Pb2CdSnSe2S2 (P2/m)

This crystal was built from Pb2CdSnSe4 (P2/m) by making a 2 + 2 superlattice of Se and S (100) planes (on the ordered crystal's own axes).

Structure relaxed by r2SCAN in the program VASP. Relaxed separately: PBEsol (VASP) and the machine-learned potential MACE-MPA-0.

Computing times, on virtual CPUs of a shared Intel Xeon server
Method | k-points | One run
r2SCAN (VASP) | 6×4×2 | 4.2 min on 6 CPUs
PBEsol (VASP) | 6×4×2 | 5 min on 2 CPUs
HSE06 (VASP) | 5×3×2 | 18 min on 16 CPUs
MACE-MPA-0 | n/a | under 1 s on 1 CPU
One run is the wall time to compute the 16-atom cell from scratch, at fixed geometry with those k-points, plus any analysis of its bands, orbitals and charges, which differs between methods. Semilocal runs correct the energies, forces and stresses of HSE06 (VASP) for a coarse k-mesh, and a single run's time leaves them out.

The formation energy's elemental references include the S8 molecule.

{"space_group": "P2/m (No. 10)", "abc_angstrom": [7.264, 4.17, 13.836], "angles": [90, 100.23, 90], "sites": [["S", "2m", 0.3599, 0, 0.6268], ["Se", "2m", 0.1359, 0, 0.863], ["S", "2n", 0.1111, 0.5, 0.3788], ["Se", "2n", 0.3908, 0.5, 0.1309], ["Cd", "2n", 0.2444, 0.5, 0.7383], ["Sn", "1c", 0, 0, 0.5], ["Sn", "1d", 0.5, 0, 0], ["Pb", "2m", 0.251, 0, 0.2579], ["Pb", "1h", 0.5, 0.5, 0.5], ["Pb", "1b", 0, 0.5, 0]]}

At 0 K, MACE-MPA-0 finds it unstable, with imaginary vibration at the zone centre (down to 32i cm⁻¹).

Formation energy (eV/atom): r2SCAN gives −0.587, PBEsol gives −0.493, MACE-MPA-0 gives −0.492
Volume per atom (Å³): r2SCAN gives 25.78, PBEsol gives 24.91, MACE-MPA-0 gives 26.32
Bulk modulus (GPa): MACE-MPA-0 gives 49

It has no band gap in r2SCAN. It has none in HSE06 either. The hybrid r2SCANh in the program VASP has no result, as it ends with partly filled bands, in which exact exchange at long range can trap a run.